Relaxed structures: Ge3C

Films of Ge3C with (11-20) faces were cut to different thicknesses. Each has the bulk's composition, and bare surfaces. The in-plane lattice was held at the bulk's, and all atoms relaxed.

The (11-20) surface of Ge3C (R3m), 7.3 Å film, relaxed in PBE (Quantum ESPRESSO):
16
Lattice="6.4864 -0.0037 0 -2.0653 5.9992 0 0 0 18.4982" pbc="T T F"
Ge 5.513 0.513 5.804
Ge -0.689 2.88 6.68
C 0.932 3.865 7.01
Ge 1.192 5.806 7.011
Ge 0.138 0.283 8.128
C 2.08 0.827 8.302
Ge 4.305 3.853 8.333
Ge 2.001 2.956 8.382
Ge 0.969 5.956 10.116
Ge 5.338 0.853 10.165
C 1.048 3.827 10.196
Ge -0.894 3.283 10.37
C 1.965 0.866 11.488
Ge 2.225 2.807 11.487
Ge -1.722 5.88 11.818
Ge 4.48 3.513 12.695
